Crystal record: Zn2CuAg12 (Immm)

Zn2CuAg12 was modelled from AuAg4 (Immm) by replacing Au by Cu, then replacing 66.7% of the Cu by Zn in an ordered pattern.

The geometry is from r2SCAN (500 eV cutoff) under symmetry constraints. Values from PBEsol and the machine-learned potential MACE-MPA-0 follow a separate relaxation.

Computing times, on virtual CPUs of a shared AMD EPYC server
Method | k-points | One run
r2SCAN | 9×9×9 | 3.7 min on 4 CPUs
PBEsol | 9×9×9 | 3 min on 2 CPUs
r2SCAN+rVV10 | 9×9×9 | 2.7 min on 4 CPUs
MACE-MPA-0 | n/a | under 1 s on 1 CPU
One run is the wall time to compute the 15-atom cell from scratch, at fixed geometry with those k-points, plus any analysis of its bands, orbitals and charges, which differs between methods.

The density of states is a broadened average over interpolated bands, and can be 20% or more from the value at the Fermi level itself. The k-mesh alone can make changes of about 3% in the density of states, so its trend here is hardly resolved.

Orthorhombic, Immm (No. 71), with a = 3.985 Å, b = 8.632 Å, c = 14.386 Å
Ag 4i (0, 0, 0.1979), 8l (0, 0.333, 0.1980), 4i (0, 0, 0.4042), 8l (0, 0.335, 0.4043)
Zn 4g (0, 0.324, 0)
Cu 2a (0, 0, 0)

Formation energy (eV/atom): r2SCAN gives 0.018, PBEsol gives 0.002, MACE-MPA-0 gives 0.005
Volume per atom (Å³): r2SCAN gives 16.50, PBEsol gives 15.98, MACE-MPA-0 gives 17.22
Bulk modulus (GPa): MACE-MPA-0 gives 82
Density of states within 0.4 eV of E_F (states/eV per atom): r2SCAN gives 0.27, PBEsol gives 0.28

It has no band gap in r2SCAN, and the states at the Fermi level are mainly Ag s and Ag p.

At 0 K, PBEsol finds no imaginary vibration at the zone centre.